Relaxed structures from a DFT study of N on O's site in MgO (Fm-3m)

They can include metastable forms, forms that only their symmetry keeps from distorting, and reference structures, such as a clean host or a free molecule. Many lattices were held, and may come from another functional.

A supercell with the defect (32 Mg, 1 N and 31 O atoms, charge +1, net moment 2 μB), relaxed in r2SCAN:
64
Lattice="0 8.3859 0 -8.3859 0 0 0 0 8.3859" pbc="T T T"
O -2.108 0.001 0.002
O -4.223 2.096 0.03
O -6.29 4.162 0.03
Mg -4.191 4.195 0.007
O -2.097 4.185 0.008
O -8.385 6.278 0.002
O -4.202 6.289 0.008
O -4.223 0.03 2.097
N -6.29 2.096 2.097
Mg -4.101 2.123 2.124
O -2.097 2.096 2.097
Mg -0.093 2.069 2.07
O -8.356 4.163 2.097
O -4.185 4.201 2.106
Mg -2.094 4.205 2.1
Mg -6.263 4.285 2.124
O -6.29 6.289 2.097
Mg -4.181 6.292 2.1
O -2.097 6.289 2.097
Mg -0.013 6.286 2.094
Mg -6.317 8.293 2.07
Mg -2.1 8.373 2.093
O -0.009 8.377 2.087
O -6.29 0.03 4.163
Mg -4.191 0.007 4.195
O -2.097 0.008 4.185
O -8.356 2.096 4.163
O -4.185 2.106 4.202
Mg -2.094 2.099 4.206
Mg -8.379 4.195 4.195
O -6.28 4.201 4.202
Mg -4.18 4.207 4.207
O -2.086 4.191 4.192
O -8.378 6.289 4.185
Mg -6.287 6.292 4.206
O -4.195 6.3 4.192
Mg -2.093 6.293 4.199
Mg -0.003 8.383 4.186
Mg -6.263 2.123 4.285
O -8.385 0.001 6.279
O -4.202 0.008 6.29
O -6.29 2.096 6.29
Mg -4.181 2.099 6.293
O -2.097 2.096 6.29
Mg -0.013 2.093 6.287
O -8.378 4.185 6.29
Mg -6.287 4.205 6.293
O -4.195 4.191 6.301
Mg -2.093 4.199 6.293
O -6.29 6.289 6.29
Mg -4.188 6.293 6.293
O -2.097 6.289 6.29
Mg -0.006 6.286 6.286
Mg -6.293 8.373 6.287
Mg -2.101 8.38 6.286
Mg -6.317 2.069 8.294
Mg -2.1 2.093 8.374
O -0.009 2.087 8.377
Mg -0.003 4.186 8.384
Mg -6.293 6.286 8.374
Mg -2.101 6.286 8.38
O -6.3 8.377 8.378
Mg -4.2 8.383 8.384
Mg -0.014 8.372 8.372

A supercell with the defect (108 Mg, 1 N and 107 O atoms, charge +1, net moment 2 μB), relaxed in r2SCAN:
216
Lattice="0 12.5789 0 -12.5789 0 0 0 0 12.5789" pbc="T T T"
O -6.3 0.007 0.007
O -8.419 2.097 0.033
O -10.482 4.16 0.033
Mg -8.383 4.196 0.006
O -6.294 4.188 0.006
O -2.092 4.187 0.005
O -12.572 6.279 0.007
O -8.391 6.285 0.006
Mg -6.287 6.292 -0.001
O -4.192 6.287 0.002
O -6.292 8.387 0.002
O -2.097 8.381 0
O -8.392 10.487 0.005
O -4.198 10.482 0
O -8.419 0.033 2.096
N -10.482 2.096 2.097
Mg -8.287 2.126 2.125
O -6.272 2.101 2.101
Mg -4.193 2.097 2.096
O -2.114 2.092 2.092
Mg -0.099 2.067 2.068
O -12.546 4.16 2.097
O -8.374 4.204 2.107
Mg -6.27 4.211 2.102
O -4.19 4.195 2.098
Mg -2.11 4.195 2.096
Mg -10.452 4.292 2.125
O -10.478 6.307 2.101
Mg -8.368 6.309 2.102
O -6.285 6.294 2.098
Mg -4.191 6.294 2.097
O -2.087 6.28 2.096
Mg -0.002 6.303 2.097
Mg -10.482 8.386 2.096
O -8.384 8.389 2.098
Mg -6.285 8.388 2.097
O -4.193 8.386 2.096
Mg -2.1 8.384 2.096
O -0.002 8.383 2.095
O -10.487 10.465 2.092
Mg -8.383 10.469 2.096
O -6.299 10.492 2.096
Mg -4.195 10.479 2.096
O -2.101 10.478 2.094
Mg -0.018 10.464 2.091
Mg -10.512 12.48 2.068
Mg -6.276 12.577 2.097
O -4.196 12.577 2.095
Mg -2.115 12.561 2.091
O -0.011 12.568 2.086
O -10.483 0.033 4.16
Mg -8.383 0.006 4.196
O -6.294 0.006 4.188
O -2.092 0.005 4.187
O -12.546 2.096 4.16
O -8.376 2.107 4.203
Mg -6.27 2.102 4.21
O -4.19 2.098 4.195
Mg -2.11 2.096 4.196
Mg -12.573 4.196 4.195
O -10.472 4.203 4.203
Mg -8.368 4.211 4.21
O -6.283 4.197 4.197
Mg -4.189 4.198 4.198
O -2.086 4.186 4.186
O -12.573 6.285 4.188
Mg -10.477 6.309 4.21
O -8.383 6.296 4.197
Mg -6.282 6.297 4.199
O -4.188 6.29 4.193
Mg -2.094 6.29 4.196
O -10.481 8.389 4.195
Mg -8.381 8.39 4.198
O -6.289 8.391 4.193
Mg -4.191 8.388 4.195
O -2.094 8.385 4.191
Mg -0.002 8.386 4.195
O -12.574 10.487 4.187
Mg -10.483 10.469 4.196
O -8.393 10.493 4.186
Mg -6.289 10.485 4.196
O -4.194 10.485 4.191
Mg -2.099 10.48 4.193
Mg -4.193 12.577 4.195
Mg -0.003 12.576 4.187
Mg -10.453 2.125 4.294
O -12.572 0.007 6.279
O -8.391 0.006 6.285
Mg -6.288 0 6.291
O -4.193 0.002 6.287
O -10.478 2.101 6.307
Mg -8.368 2.102 6.309
O -6.286 2.099 6.293
Mg -4.19 2.097 6.294
O -2.087 2.097 6.28
Mg -0.003 2.097 6.303
O -12.573 4.188 6.285
Mg -10.478 4.211 6.309
O -8.383 4.197 6.295
Mg -6.282 4.2 6.297
O -4.188 4.193 6.29
Mg -2.094 4.196 6.29
O -10.481 6.293 6.293
Mg -8.38 6.297 6.297
O -6.287 6.292 6.292
Mg -4.19 6.292 6.292
O -2.092 6.288 6.288
Mg -0.001 6.292 6.292
O -12.577 8.386 6.287
Mg -10.482 8.389 6.294
O -8.386 8.391 6.29
Mg -6.287 8.389 6.292
O -4.192 8.387 6.289
Mg -2.097 8.386 6.29
O -10.483 10.492 6.28
Mg -8.384 10.485 6.29
O -6.292 10.487 6.288
Mg -4.193 10.482 6.29
O -2.095 10.484 6.285
Mg -0.003 10.482 6.287
Mg -10.482 12.576 6.303
Mg -2.097 12.576 6.287
O -6.292 0.002 8.386
O -2.097 0 8.381
Mg -10.482 2.097 8.386
O -8.384 2.098 8.388
Mg -6.285 2.097 8.388
O -4.193 2.097 8.386
Mg -2.101 2.096 8.383
O -0.002 2.095 8.383
O -10.481 4.195 8.388
Mg -8.381 4.198 8.39
O -6.289 4.193 8.391
Mg -4.191 4.195 8.388
O -2.094 4.191 8.385
Mg -0.002 4.195 8.386
O -12.577 6.287 8.386
Mg -10.482 6.294 8.389
O -8.386 6.29 8.391
Mg -6.287 6.292 8.389
O -4.192 6.289 8.387
Mg -2.097 6.29 8.386
O -10.483 8.386 8.386
Mg -8.384 8.388 8.388
O -6.29 8.387 8.387
Mg -4.193 8.386 8.386
O -2.096 8.384 8.385
Mg -0.003 8.384 8.384
Mg -10.483 10.478 8.383
O -8.388 10.485 8.385
Mg -6.289 10.482 8.386
O -4.195 10.483 8.384
Mg -2.099 10.48 8.383
O 0 10.482 8.381
O -10.484 12.577 8.383
Mg -8.384 12.577 8.386
Mg -4.195 12.577 8.384
Mg -0.005 12.574 8.382
O -8.392 0.005 10.487
O -4.198 0 10.482
O -10.487 2.092 10.464
Mg -8.383 2.096 10.469
O -6.299 2.097 10.492
Mg -4.196 2.096 10.478
O -2.1 2.095 10.479
Mg -0.017 2.091 10.463
O -12.574 4.187 10.487
Mg -10.483 4.196 10.469
O -8.393 4.186 10.493
Mg -6.289 4.196 10.485
O -4.194 4.191 10.485
Mg -2.099 4.193 10.48
O -10.483 6.28 10.492
Mg -8.383 6.29 10.485
O -6.291 6.288 10.487
Mg -4.193 6.29 10.482
O -2.095 6.285 10.484
Mg -0.003 6.287 10.482
Mg -10.483 8.383 10.478
O -8.388 8.386 10.485
Mg -6.289 8.386 10.482
O -4.195 8.385 10.483
Mg -2.099 8.383 10.48
O 0 8.381 10.482
O -10.484 10.478 10.478
Mg -8.385 10.48 10.48
O -6.294 10.484 10.484
Mg -4.196 10.48 10.479
O -2.099 10.48 10.48
Mg -0.007 10.475 10.475
Mg -10.488 12.561 10.463
Mg -6.292 12.576 10.481
Mg -2.104 12.572 10.475
O -0.003 12.575 10.476
Mg -10.511 2.068 12.477
Mg -6.276 2.097 12.576
O -4.195 2.095 12.577
Mg -2.116 2.091 12.561
O -0.01 2.086 12.569
Mg -4.193 4.195 12.577
Mg -0.002 4.187 12.576
Mg -10.482 6.303 12.576
Mg -2.097 6.287 12.576
O -10.484 8.383 12.577
Mg -8.384 8.386 12.577
Mg -4.195 8.384 12.576
Mg -0.005 8.382 12.574
Mg -10.488 10.463 12.561
Mg -6.292 10.482 12.576
Mg -2.104 10.475 12.572
O -0.003 10.476 12.575
O -10.493 12.569 12.569
Mg -8.391 12.576 12.576
Mg -4.197 12.574 12.574
O -2.103 12.576 12.575
Mg -0.017 12.561 12.562

A supercell with the defect (32 Mg, 1 N and 31 O atoms, charge +1, net moment 2 μB), relaxed in HSE06 with r2SCAN's correction to the forces for the k-mesh:
64
Lattice="0 8.3936 0 -8.3936 0 0 0 0 8.3936" pbc="T T T"
Mg -4.205 -0.001 -0.001
O -2.11 0.002 0.002
O -4.231 2.098 0.035
O -6.295 4.162 0.035
Mg -4.196 4.198 0.008
O -2.098 4.188 0.009
Mg -0.001 4.189 -0.001
O -8.392 6.284 0.002
O -4.205 6.295 0.009
O -4.231 0.035 2.098
N -6.295 2.098 2.098
Mg -4.091 2.127 2.127
O -2.098 2.098 2.098
Mg -0.106 2.07 2.07
O -8.359 4.162 2.098
O -4.19 4.204 2.109
Mg -2.094 4.212 2.101
Mg -6.267 4.303 2.127
O -6.295 6.295 2.098
Mg -4.181 6.299 2.101
O -2.098 6.295 2.098
Mg -0.015 6.291 2.095
Mg -6.324 8.288 2.07
Mg -2.102 8.378 2.095
O -0.007 8.387 2.088
O -6.295 0.035 4.162
Mg -4.196 0.008 4.198
O -2.098 0.009 4.188
Mg -0.001 -0.001 4.189
O -8.359 2.098 4.162
O -4.19 2.109 4.204
Mg -2.094 2.101 4.212
Mg -8.386 4.198 4.198
O -6.285 4.204 4.204
Mg -4.183 4.211 4.211
O -2.087 4.195 4.195
O -8.385 6.295 4.188
Mg -6.292 6.299 4.212
O -4.199 6.306 4.195
Mg -2.095 6.299 4.203
Mg -6.267 2.127 4.303
O -8.392 0.002 6.284
O -4.205 0.009 6.295
O -6.295 2.098 6.295
Mg -4.181 2.101 6.299
O -2.098 2.098 6.295
Mg -0.015 2.095 6.291
O -8.385 4.188 6.295
Mg -6.292 4.212 6.299
O -4.199 4.195 6.306
Mg -2.095 4.203 6.299
O -6.295 6.295 6.295
Mg -4.191 6.299 6.299
O -2.098 6.295 6.295
Mg -0.006 6.291 6.291
Mg -6.298 8.378 6.291
Mg -2.102 8.387 6.291
Mg -6.324 2.07 8.288
Mg -2.102 2.095 8.378
O -0.007 2.088 8.387
Mg -6.298 6.291 8.378
Mg -2.102 6.291 8.387
O -6.306 8.387 8.387
Mg -0.014 8.38 8.38

A supercell with the defect (32 Mg, 1 N and 31 O atoms, charge +1, net moment 2 μB), relaxed in PBEsol with r2SCAN's correction to the forces for the k-mesh:
64
Lattice="0 8.4158 0 -8.4158 0 0 0 0 8.4158" pbc="T T T"
O -6.308 0.013 0.013
O -2.1 0.005 0.005
Mg 0.001 0.001 0.001
O -8.403 2.107 0.013
O -2.104 4.205 0.003
O -8.411 6.316 0.005
O -4.21 6.312 0.003
O -8.403 0.013 2.107
N -6.312 2.104 2.104
Mg -4.138 2.094 2.094
O -2.104 2.104 2.104
Mg -0.07 2.114 2.114
O -4.221 4.195 2.101
Mg -2.105 4.215 2.103
O -0.002 4.209 2.104
Mg -6.322 4.278 2.094
O -6.312 6.312 2.104
Mg -4.201 6.311 2.103
O -2.104 6.312 2.104
Mg -0.007 6.313 2.105
Mg -6.301 8.346 2.114
O -4.206 8.414 2.104
Mg -2.103 8.408 2.105
O -2.104 0.003 4.205
O -4.221 2.101 4.195
Mg -2.105 2.103 4.215
O -0.002 2.104 4.209
O -6.315 4.195 4.195
Mg -4.209 4.207 4.207
O -2.108 4.203 4.203
Mg -0.007 4.211 4.211
O -8.413 6.312 4.205
Mg -6.313 6.311 4.215
O -4.213 6.308 4.203
Mg -2.105 6.311 4.213
O -6.312 8.414 4.209
Mg -4.204 8.409 4.211
Mg -0.004 8.412 4.215
Mg -6.322 2.094 4.278
O -8.411 0.005 6.316
O -4.21 0.003 6.312
O -6.312 2.104 6.312
Mg -4.201 2.103 6.311
O -2.104 2.104 6.312
Mg -0.007 2.105 6.313
O -8.413 4.205 6.312
Mg -6.313 4.215 6.311
O -4.213 4.203 6.308
Mg -2.105 4.213 6.311
O -6.312 6.312 6.312
Mg -4.203 6.311 6.311
O -2.104 6.312 6.312
Mg -0.005 6.313 6.313
Mg -6.311 8.408 6.313
Mg -2.103 8.411 6.313
Mg -6.301 2.114 8.346
O -4.206 2.104 8.414
Mg -2.103 2.105 8.408
O -6.312 4.209 8.414
Mg -4.204 4.211 8.409
Mg -0.004 4.215 8.412
Mg -6.311 6.313 8.408
Mg -2.103 6.313 8.411
Mg -4.201 8.412 8.412
